Relaxed structures: NdPd3S4

One point defect at a time was put into NdPd3S4: Nd vacancy; H interstitial. The perfect cell has 32 atoms. Its lattice was held, and the atoms relaxed.

NdPd3S4 (Pm-3n), spin-polarized, relaxed in PBEsol:
{"group": "Pm-3n", "cell": {"a": 6.621}, "sites": [["Nd", "2a", 0, 0, 0], ["Pd", "6d", 0, 0.25, 0.5], ["S", "8e", 0.25, 0.25, 0.25]]}

A neutral Nd vacancy in NdPd3S4 (Pm-3n), 32-atom cell, spin-polarized, relaxed in PBEsol:
{"group": "Fm-3", "cell": {"a": 13.242}, "sites": [["Nd", "4b", 0, 0, 0.5], ["Nd", "8c", 0.25, 0.25, 0.25], ["Pd", "48h", 0, 0.1251, 0.2485], ["S", "32f", 0.1243, 0.1243, 0.3757], ["S", "32f", 0.1269, 0.1269, 0.1269]]}

A neutral H interstitial in NdPd3S4 (Pm-3n), 32-atom cell, spin-polarized, relaxed in PBEsol:
{"group": "Fmmm", "cell": {"a": 13.242, "b": 13.242, "c": 13.242}, "sites": [["H", "4b", 0, 0, 0.5], ["Nd", "8d", 0.25, 0, 0.25], ["Nd", "8h", 0, 0.2482, 0.5], ["Pd", "8i", 0, 0, 0.129], ["Pd", "8i", 0, 0, 0.3714], ["Pd", "16l", 0.1289, 0.25, 0.25], ["Pd", "16o", 0.2496, 0.1234, 0], ["S", "32p", 0.1249, 0.1252, 0.125], ["S", "32p", 0.1265, 0.1258, 0.3741]]}
